Crystal record: Li2Ca2PAs (P-6m2)

This crystal was built from Li2Ba2PAs (P-6m2) by replacing Ba by Ca.

How was it computed?
r2SCAN: meta-GGA DFT (VASP), gave the structure
HSE06: hybrid DFT (VASP), at the r2SCAN geometry
PBEsol: plane-wave DFT (Quantum ESPRESSO), relaxed for itself

Computing times, on virtual CPUs of a shared Intel Xeon server
Method | k-points | One run
r2SCAN (VASP) | 7×7×3 | not given
PBEsol (Quantum ESPRESSO) | 7×7×3 | 86 s on 1 CPU
r2SCAN+D3(BJ) (GPAW) | 7×7×3 | not given
CAM-B3LYP (VASP) | 4×4×2 | not given
HSE06 (VASP) | 4×4×2 | not given
One run is the wall time to compute the 6-atom cell from scratch, at fixed geometry with those k-points, plus any analysis of its bands, orbitals and charges, which differs between methods. Semilocal runs correct the energies, forces and stresses of HSE06 (VASP) for a coarse k-mesh, and a single run's time leaves them out.

A machine-learned potential finds that this structure, once disturbed, distorts and gains at least 31 meV per atom. The formation energy's elemental references include orthorhombic P. The HSE06 k-mesh is coarse, which can put its gap about 0.05 eV off.

Where are the atoms?
{"space_group": "P-6m2 (No. 187)", "abc_angstrom": [4.303, 4.303, 7.474], "angles": [90, 90, 120], "sites": [["Li", "1a", 0, 0, 0], ["Li", "1d", 0.3333, 0.6667, 0.5], ["P", "1c", 0.3333, 0.6667, 0], ["As", "1b", 0, 0, 0.5], ["Ca", "2i", 0.6667, 0.3333, 0.2464]]}

What is known of its stability?
At 0 K, PBEsol finds no imaginary vibration at the zone centre, though the machine-learned potential MACE-MPA-0 finds it unstable, with imaginary vibration in a supercell of 24 atoms (down to 74i cm⁻¹).

What does the calculation predict?
Property | r2SCAN | HSE06 | PBEsol
Band gap (eV) | 1.49 | 1.84 | 0.89
Formation energy (eV/atom) | −1.193 | n/a | −1.042
Volume per atom (Å³) | 19.97 | n/a | 19.39
Mean static permittivity | n/a | n/a | 48.0

In r2SCAN the gap is indirect; the valence edge is mainly As p and P p; the conduction edge is mainly Ca d. In VASP, PBEsol gives a mean static permittivity of 42.5 (while in Quantum ESPRESSO it gives 48.0). CAM-B3LYP typically makes a semiconductor's gap 2.5 eV too wide. The hybrid CAM-B3LYP in the program VASP disagrees on the band gap, giving 4.50 eV.